Relaxed structures: AlB2N2P

Biaxial strain was applied to AlB2N2P in the (0001) plane. Positive strain is tensile. Indices refer to the conventional cell of the ordered crystal (P3m1). The atoms and the rest of the lattice relaxed, so that the only stress is the imposed one.

AlB2N2P (P3m1), relaxed in BLYP (SIESTA):
{"group": "P3m1", "cell": {"a": 3.05, "c": 7.535}, "sites": [["Al", "1a", 0, 0, 0.6269], ["B", "1b", "1/3", "2/3", 0.048], ["B", "1c", "2/3", "1/3", 0.3321], ["N", "1b", "1/3", "2/3", 0.2597], ["N", "1c", "2/3", "1/3", 0.5374], ["P", "1a", 0, 0, 0.9458]]}

AlB2N2P (P3m1), -1% biaxial strain in the (0001) plane, relaxed in r2SCAN (VASP):
{"group": "P3m1", "cell": {"a": 2.958, "c": 7.442}, "sites": [["Al", "1a", 0, 0, 0.6277], ["B", "1b", "1/3", "2/3", 0.0491], ["B", "1c", "2/3", "1/3", 0.3311], ["N", "1b", "1/3", "2/3", 0.2602], ["N", "1c", "2/3", "1/3", 0.5361], ["P", "1a", 0, 0, 0.9458]]}

AlB2N2P (P3m1), -1% biaxial strain in the (0001) plane, relaxed in PBEsol (Quantum ESPRESSO):
{"group": "P3m1", "cell": {"a": 2.945, "c": 7.464}, "sites": [["Al", "1a", 0, 0, 0.6285], ["B", "1b", "1/3", "2/3", 0.0513], ["B", "1c", "2/3", "1/3", 0.3302], ["N", "1b", "1/3", "2/3", 0.2603], ["N", "1c", "2/3", "1/3", 0.5341], ["P", "1a", 0, 0, 0.9456]]}

AlB2N2P (P3m1), -1% biaxial strain in the (0001) plane, relaxed in LDA (GPAW):
{"group": "P3m1", "cell": {"a": 2.925, "c": 7.424}, "sites": [["Al", "1a", 0, 0, 0.6285], ["B", "1b", "1/3", "2/3", 0.0521], ["B", "1c", "2/3", "1/3", 0.33], ["N", "1b", "1/3", "2/3", 0.2603], ["N", "1c", "2/3", "1/3", 0.5334], ["P", "1a", 0, 0, 0.9457]]}

AlB2N2P (P3m1), -1% biaxial strain in the (0001) plane, relaxed in LAK (VASP):
{"group": "P3m1", "cell": {"a": 2.974, "c": 7.46}, "sites": [["Al", "1a", 0, 0, 0.6277], ["B", "1b", "1/3", "2/3", 0.048], ["B", "1c", "2/3", "1/3", 0.3317], ["N", "1b", "1/3", "2/3", 0.2599], ["N", "1c", "2/3", "1/3", 0.537], ["P", "1a", 0, 0, 0.9456]]}

AlB2N2P (P3m1), -1% biaxial strain in the (0001) plane, relaxed in BLYP (SIESTA):
{"group": "P3m1", "cell": {"a": 3.019, "c": 7.553}, "sites": [["Al", "1a", 0, 0, 0.6274], ["B", "1b", "1/3", "2/3", 0.0487], ["B", "1c", "2/3", "1/3", 0.3316], ["N", "1b", "1/3", "2/3", 0.2598], ["N", "1c", "2/3", "1/3", 0.5368], ["P", "1a", 0, 0, 0.9456]]}

AlB2N2P (P3m1), -2% biaxial strain in the (0001) plane, relaxed in r2SCAN (VASP):
{"group": "P3m1", "cell": {"a": 2.928, "c": 7.468}, "sites": [["Al", "1a", 0, 0, 0.6283], ["B", "1b", "1/3", "2/3", 0.0503], ["B", "1c", "2/3", "1/3", 0.3307], ["N", "1b", "1/3", "2/3", 0.2603], ["N", "1c", "2/3", "1/3", 0.5352], ["P", "1a", 0, 0, 0.9453]]}

AlB2N2P (P3m1), -2% biaxial strain in the (0001) plane, relaxed in PBEsol (Quantum ESPRESSO):
{"group": "P3m1", "cell": {"a": 2.915, "c": 7.493}, "sites": [["Al", "1a", 0, 0, 0.6291], ["B", "1b", "1/3", "2/3", 0.0526], ["B", "1c", "2/3", "1/3", 0.3299], ["N", "1b", "1/3", "2/3", 0.2603], ["N", "1c", "2/3", "1/3", 0.5331], ["P", "1a", 0, 0, 0.945]]}

AlB2N2P (P3m1), -2% biaxial strain in the (0001) plane, relaxed in LDA (GPAW):
{"group": "P3m1", "cell": {"a": 2.896, "c": 7.452}, "sites": [["Al", "1a", 0, 0, 0.6291], ["B", "1b", "1/3", "2/3", 0.0532], ["B", "1c", "2/3", "1/3", 0.3297], ["N", "1b", "1/3", "2/3", 0.2603], ["N", "1c", "2/3", "1/3", 0.5324], ["P", "1a", 0, 0, 0.9453]]}

AlB2N2P (P3m1), -2% biaxial strain in the (0001) plane, relaxed in LAK (VASP):
{"group": "P3m1", "cell": {"a": 2.943, "c": 7.479}, "sites": [["Al", "1a", 0, 0, 0.6283], ["B", "1b", "1/3", "2/3", 0.0487], ["B", "1c", "2/3", "1/3", 0.3312], ["N", "1b", "1/3", "2/3", 0.26], ["N", "1c", "2/3", "1/3", 0.5364], ["P", "1a", 0, 0, 0.9454]]}

AlB2N2P (P3m1), -2% biaxial strain in the (0001) plane, relaxed in BLYP (SIESTA):
{"group": "P3m1", "cell": {"a": 2.989, "c": 7.572}, "sites": [["Al", "1a", 0, 0, 0.6279], ["B", "1b", "1/3", "2/3", 0.0495], ["B", "1c", "2/3", "1/3", 0.3311], ["N", "1b", "1/3", "2/3", 0.26], ["N", "1c", "2/3", "1/3", 0.5362], ["P", "1a", 0, 0, 0.9454]]}

AlB2N2P (P3m1), -3% biaxial strain in the (0001) plane, relaxed in r2SCAN (VASP):
{"group": "P3m1", "cell": {"a": 2.898, "c": 7.49}, "sites": [["Al", "1a", 0, 0, 0.6289], ["B", "1b", "1/3", "2/3", 0.0512], ["B", "1c", "2/3", "1/3", 0.3303], ["N", "1b", "1/3", "2/3", 0.2603], ["N", "1c", "2/3", "1/3", 0.5344], ["P", "1a", 0, 0, 0.945]]}

AlB2N2P (P3m1), -3% biaxial strain in the (0001) plane, relaxed in PBEsol (Quantum ESPRESSO):
{"group": "P3m1", "cell": {"a": 2.885, "c": 7.538}, "sites": [["Al", "1a", 0, 0, 0.6295], ["B", "1b", "1/3", "2/3", 0.0552], ["B", "1c", "2/3", "1/3", 0.3301], ["N", "1b", "1/3", "2/3", 0.2603], ["N", "1c", "2/3", "1/3", 0.5315], ["P", "1a", 0, 0, 0.9434]]}

AlB2N2P (P3m1), -3% biaxial strain in the (0001) plane, relaxed in LAK (VASP):
{"group": "P3m1", "cell": {"a": 2.913, "c": 7.499}, "sites": [["Al", "1a", 0, 0, 0.6289], ["B", "1b", "1/3", "2/3", 0.0496], ["B", "1c", "2/3", "1/3", 0.3307], ["N", "1b", "1/3", "2/3", 0.26], ["N", "1c", "2/3", "1/3", 0.5356], ["P", "1a", 0, 0, 0.9452]]}

AlB2N2P (P3m1), -3% biaxial strain in the (0001) plane, relaxed in BLYP (SIESTA):
{"group": "P3m1", "cell": {"a": 2.958, "c": 7.594}, "sites": [["Al", "1a", 0, 0, 0.6283], ["B", "1b", "1/3", "2/3", 0.0505], ["B", "1c", "2/3", "1/3", 0.3307], ["N", "1b", "1/3", "2/3", 0.2601], ["N", "1c", "2/3", "1/3", 0.5354], ["P", "1a", 0, 0, 0.945]]}

AlB2N2P (P3m1), -3% biaxial strain in the (0001) plane, other dimensions held, relaxed in r2SCAN (VASP):
{"group": "P3m1", "cell": {"a": 2.898, "c": 7.422}, "sites": [["Al", "1a", 0, 0, 0.6291], ["B", "1b", "1/3", "2/3", 0.0505], ["B", "1c", "2/3", "1/3", 0.3302], ["N", "1b", "1/3", "2/3", 0.2605], ["N", "1c", "2/3", "1/3", 0.5351], ["P", "1a", 0, 0, 0.9446]]}

AlB2N2P (P3m1), -3% biaxial strain in the (0001) plane, other dimensions held, relaxed in PBEsol (Quantum ESPRESSO):
{"group": "P3m1", "cell": {"a": 2.885, "c": 7.44}, "sites": [["Al", "1a", 0, 0, 0.6299], ["B", "1b", "1/3", "2/3", 0.0528], ["B", "1c", "2/3", "1/3", 0.3295], ["N", "1b", "1/3", "2/3", 0.2605], ["N", "1c", "2/3", "1/3", 0.5331], ["P", "1a", 0, 0, 0.9442]]}

AlB2N2P (P3m1), -3% biaxial strain in the (0001) plane, other dimensions held, relaxed in LDA (GPAW):
{"group": "P3m1", "cell": {"a": 2.866, "c": 7.397}, "sites": [["Al", "1a", 0, 0, 0.63], ["B", "1b", "1/3", "2/3", 0.0533], ["B", "1c", "2/3", "1/3", 0.3293], ["N", "1b", "1/3", "2/3", 0.2605], ["N", "1c", "2/3", "1/3", 0.5325], ["P", "1a", 0, 0, 0.9445]]}

AlB2N2P (P3m1), -3% biaxial strain in the (0001) plane, other dimensions held, relaxed in LAK (VASP):
{"group": "P3m1", "cell": {"a": 2.913, "c": 7.442}, "sites": [["Al", "1a", 0, 0, 0.629], ["B", "1b", "1/3", "2/3", 0.0491], ["B", "1c", "2/3", "1/3", 0.3307], ["N", "1b", "1/3", "2/3", 0.2602], ["N", "1c", "2/3", "1/3", 0.5362], ["P", "1a", 0, 0, 0.9448]]}

AlB2N2P (P3m1), -3% biaxial strain in the (0001) plane, other dimensions held, relaxed in BLYP (SIESTA):
{"group": "P3m1", "cell": {"a": 2.958, "c": 7.534}, "sites": [["Al", "1a", 0, 0, 0.6286], ["B", "1b", "1/3", "2/3", 0.0497], ["B", "1c", "2/3", "1/3", 0.3307], ["N", "1b", "1/3", "2/3", 0.2602], ["N", "1c", "2/3", "1/3", 0.5361], ["P", "1a", 0, 0, 0.9447]]}
